Relaxed structures: TiTaRuCu

In TiTaRuCu at 2 GPa, every Cu atom was replaced by Al, Co, Ni or Ag. Each began in the structure of TiTaRuCu, and the atoms and the lattice relaxed at 2 GPa within its symmetry.

TiTaRuCu (F-43m), at 2 GPa, relaxed in optB86b-vdW (VASP):
{"group": "F-43m", "cell": {"a": 6.183}, "sites": [["Cu", "4c", 0.25, 0.25, 0.25], ["Ru", "4d", 0.25, 0.25, 0.75], ["Ta", "4a", 0, 0, 0], ["Ti", "4b", 0, 0, 0.5]]}

TiTaRuCu (F-43m), at 2 GPa, relaxed in r2SCAN (VASP):
{"group": "F-43m", "cell": {"a": 6.192}, "sites": [["Cu", "4c", 0.25, 0.25, 0.25], ["Ru", "4d", 0.25, 0.25, 0.75], ["Ta", "4a", 0, 0, 0], ["Ti", "4b", 0, 0, 0.5]]}

TiTaRuAl (F-43m), at 2 GPa, relaxed in PBE (Quantum ESPRESSO):
{"group": "F-43m", "cell": {"a": 6.312}, "sites": [["Al", "4c", 0.25, 0.25, 0.25], ["Ru", "4d", 0.25, 0.25, 0.75], ["Ta", "4a", 0, 0, 0], ["Ti", "4b", 0, 0, 0.5]]}

TiTaRuAl (F-43m), at 2 GPa, relaxed in optB86b-vdW (VASP):
{"group": "F-43m", "cell": {"a": 6.278}, "sites": [["Al", "4c", 0.25, 0.25, 0.25], ["Ru", "4d", 0.25, 0.25, 0.75], ["Ta", "4a", 0, 0, 0], ["Ti", "4b", 0, 0, 0.5]]}

TiTaRuCo (F-43m), at 2 GPa, spin-polarized, relaxed in PBE (Quantum ESPRESSO):
{"group": "F-43m", "cell": {"a": 6.156}, "sites": [["Co", "4c", 0.25, 0.25, 0.25], ["Ru", "4d", 0.25, 0.25, 0.75], ["Ta", "4a", 0, 0, 0], ["Ti", "4b", 0, 0, 0.5]]}

TiTaRuCo (F-43m), at 2 GPa, spin-polarized, relaxed in optB86b-vdW (VASP) (doubtful):
{"group": "F-43m", "cell": {"a": 6.116}, "sites": [["Co", "4c", 0.25, 0.25, 0.25], ["Ru", "4d", 0.25, 0.25, 0.75], ["Ta", "4a", 0, 0, 0], ["Ti", "4b", 0, 0, 0.5]]}

TiTaRuNi (F-43m), at 2 GPa, relaxed in PBE (Quantum ESPRESSO):
{"group": "F-43m", "cell": {"a": 6.17}, "sites": [["Ni", "4c", 0.25, 0.25, 0.25], ["Ru", "4d", 0.25, 0.25, 0.75], ["Ta", "4a", 0, 0, 0], ["Ti", "4b", 0, 0, 0.5]]}

TiTaRuNi (F-43m), at 2 GPa, relaxed in optB86b-vdW (VASP):
{"group": "F-43m", "cell": {"a": 6.132}, "sites": [["Ni", "4c", 0.25, 0.25, 0.25], ["Ru", "4d", 0.25, 0.25, 0.75], ["Ta", "4a", 0, 0, 0], ["Ti", "4b", 0, 0, 0.5]]}

TiTaRuAg (F-43m), at 2 GPa, relaxed in PBE (Quantum ESPRESSO):
{"group": "F-43m", "cell": {"a": 6.389}, "sites": [["Ag", "4c", 0.25, 0.25, 0.25], ["Ru", "4d", 0.25, 0.25, 0.75], ["Ta", "4a", 0, 0, 0], ["Ti", "4b", 0, 0, 0.5]]}

TiTaRuAg (F-43m), at 2 GPa, relaxed in optB86b-vdW (VASP):
{"group": "F-43m", "cell": {"a": 6.345}, "sites": [["Ag", "4c", 0.25, 0.25, 0.25], ["Ru", "4d", 0.25, 0.25, 0.75], ["Ta", "4a", 0, 0, 0], ["Ti", "4b", 0, 0, 0.5]]}

TiTaRuAg (F-43m), at 2 GPa, relaxed in r2SCAN (VASP):
{"group": "F-43m", "cell": {"a": 6.36}, "sites": [["Ag", "4c", 0.25, 0.25, 0.25], ["Ru", "4d", 0.25, 0.25, 0.75], ["Ta", "4a", 0, 0, 0], ["Ti", "4b", 0, 0, 0.5]]}
